Crystal record: V4GaGeC2 (P-6m2)

The starting structure is a calculated one, made by putting other elements into a structure from the Materials Project or the Crystallography Open Database and relaxing it with the learned potential PET-OMat.

The geometry is from r2SCAN (our DFT code, 500 eV cutoff) under symmetry constraints. Values from PBEsol (our DFT code) follow a separate relaxation.

Computing times, on virtual CPUs of a shared AMD EPYC server
Method | k-points | One run
r2SCAN (our DFT code) | 14×14×3 | 41 s on 1 CPU
PBEsol (our DFT code) | 14×14×3 | 26 s on 1 CPU
r2SCAN+D3(BJ) (our DFT code) | 14×14×3 | 25 s on 1 CPU
r2SCAN-L (VASP) | 14×14×3 | not given
HSE06 (our DFT code) | 11×11×3 | 38 s on 4 CPUs
HISS (our DFT code) | 11×11×3 | 41 s on 4 CPUs
One run is the wall time to compute the 8-atom cell from scratch, at fixed geometry with those k-points, plus any analysis of its bands, orbitals and charges, which differs between methods.

The formation energy's elemental references include diamond-cubic C. The resistivity is only the part that phonons cause in a perfect, ordered crystal, by the Boltzmann equation with harmonic phonons and no thermal expansion. In tests, half of 74 compounds measured 1.1 to 2 times r2SCAN's value, or 1.2 to 2.1 times PBEsol's, in part from their defects. A quarter measured more, carbides often several times as much, and a few about a third less than was computed. The mean over directions is the inverse of the mean conductivity, and is near a polycrystal's value.

data_V4GaGeC2
_symmetry_space_group_name_H-M 'P-6m2'
_symmetry_Int_Tables_number 187
_cell_length_a 2.96
_cell_length_b 2.96
_cell_length_c 12.393
_cell_angle_alpha 90
_cell_angle_beta 90
_cell_angle_gamma 120
loop_
_atom_site_label
_atom_site_fract_x
_atom_site_fract_y
_atom_site_fract_z
C1 0.3333 0.6667 0.2536
V1 0.6667 0.3333 0.3418
V2 0 0 0.1674
Ga1 0.6667 0.3333 0
Ge1 0 0 0.5

Method | Formation energy (eV/atom) | Volume per atom (Å³) | Resistivity from phonons at 300 K (mean over directions), in μΩ cm | Bulk modulus (GPa)
r2SCAN | −0.588 | 11.75 | 20.9 | n/a
PBEsol | −0.591 | 11.55 | 19.0 | 196

It has no band gap in r2SCAN, and the states at the Fermi level are mainly V d. It has none in HSE06 or HISS either.

At 0 K, r2SCAN finds no imaginary vibration in a supercell of 400 atoms.